Relaxed structures: B6N5P

Biaxial strain was applied to B6N5P in the (001) plane. Positive strain is tensile. Indices refer to the conventional cell of the ordered crystal (Cm). The atoms and the rest of the lattice relaxed, so that the only stress is the imposed one.

B6N5P (Cm), relaxed in rev-vdW-DF2 (VASP):
{"group": "Cm", "cell": {"a": 13.14, "b": 2.575, "c": 8.395, "beta": 113.73}, "sites": [["B", "2a", 0.0121, 0, 0.9159], ["B", "2a", 0.0288, 0, 0.5239], ["B", "2a", 0.186, 0.5, 0.0034], ["B", "2a", 0.1945, 0.5, 0.5198], ["B", "2a", 0.3618, 0, 0.5226], ["B", "2a", 0.3693, 0, 0.9709], ["N", "2a", 0.0682, 0.5, 0.9269], ["N", "2a", 0.0833, 0.5, 0.5213], ["N", "2a", 0.2495, 0, 0.5197], ["N", "2a", 0.4067, 0.5, 0.9322], ["N", "2a", 0.4186, 0.5, 0.5288], ["P", "2a", 0.2879, 0, 0.1146]]}

B6N5P (Cm), -0.8% biaxial strain in the (001) plane, relaxed in rev-vdW-DF2 (VASP):
{"group": "Cm", "cell": {"a": 13.038, "b": 2.555, "c": 8.569, "beta": 114.84}, "sites": [["B", "2a", 0.1288, 0.5, 0.0305], ["B", "2a", 0.1412, 0.5, 0.4757], ["B", "2a", 0.309, 0, 0.4802], ["B", "2a", 0.3094, 0, 0.9953], ["B", "2a", 0.4742, 0.5, 0.4744], ["B", "2a", 0.4865, 0.5, 0.0875], ["N", "2a", 0.0842, 0, 0.4691], ["N", "2a", 0.0924, 0, 0.0714], ["N", "2a", 0.254, 0.5, 0.4807], ["N", "2a", 0.4198, 0, 0.4775], ["N", "2a", 0.4291, 0, 0.0753], ["P", "2a", 0.2046, 0.5, 0.8823]]}

B6N5P (Cm), +0.8% biaxial strain in the (001) plane, relaxed in rev-vdW-DF2 (VASP):
{"group": "Cm", "cell": {"a": 13.245, "b": 2.596, "c": 8.288, "beta": 113.93}, "sites": [["B", "2a", 0.0136, 0, 0.9198], ["B", "2a", 0.0278, 0, 0.5223], ["B", "2a", 0.1857, 0.5, 0.0025], ["B", "2a", 0.1937, 0.5, 0.5187], ["B", "2a", 0.3608, 0, 0.5207], ["B", "2a", 0.3715, 0, 0.973], ["N", "2a", 0.0687, 0.5, 0.9294], ["N", "2a", 0.0825, 0.5, 0.5199], ["N", "2a", 0.2487, 0, 0.5186], ["N", "2a", 0.4093, 0.5, 0.9364], ["N", "2a", 0.4177, 0.5, 0.527], ["P", "2a", 0.2867, 0, 0.1117]]}

B6N5P (Cm), +1.6% biaxial strain in the (001) plane, relaxed in rev-vdW-DF2 (VASP):
{"group": "Cm", "cell": {"a": 13.35, "b": 2.616, "c": 8.125, "beta": 114.48}, "sites": [["B", "2a", 0.0153, 0, 0.9263], ["B", "2a", 0.0275, 0, 0.5198], ["B", "2a", 0.1851, 0.5, 0.0022], ["B", "2a", 0.1935, 0.5, 0.5168], ["B", "2a", 0.3604, 0, 0.5176], ["B", "2a", 0.3736, 0, 0.9774], ["N", "2a", 0.0684, 0.5, 0.9332], ["N", "2a", 0.0823, 0.5, 0.5176], ["N", "2a", 0.2486, 0, 0.5169], ["N", "2a", 0.4122, 0.5, 0.9443], ["N", "2a", 0.4173, 0.5, 0.524], ["P", "2a", 0.2824, 0, 0.1037]]}

B6N5P (Cm), +1.6% biaxial strain in the (001) plane, other dimensions held, relaxed in rev-vdW-DF2 (VASP):
{"group": "Cm", "cell": {"a": 13.35, "b": 2.616, "c": 8.413, "beta": 114.05}, "sites": [["B", "2a", 0.0153, 0, 0.9256], ["B", "2a", 0.0275, 0, 0.5214], ["B", "2a", 0.1853, 0.5, 0.0009], ["B", "2a", 0.1936, 0.5, 0.519], ["B", "2a", 0.3605, 0, 0.5198], ["B", "2a", 0.3731, 0, 0.9752], ["N", "2a", 0.0686, 0.5, 0.9323], ["N", "2a", 0.0824, 0.5, 0.5199], ["N", "2a", 0.2488, 0, 0.5189], ["N", "2a", 0.4118, 0.5, 0.9423], ["N", "2a", 0.417, 0.5, 0.5245], ["P", "2a", 0.2827, 0, 0.1001]]}
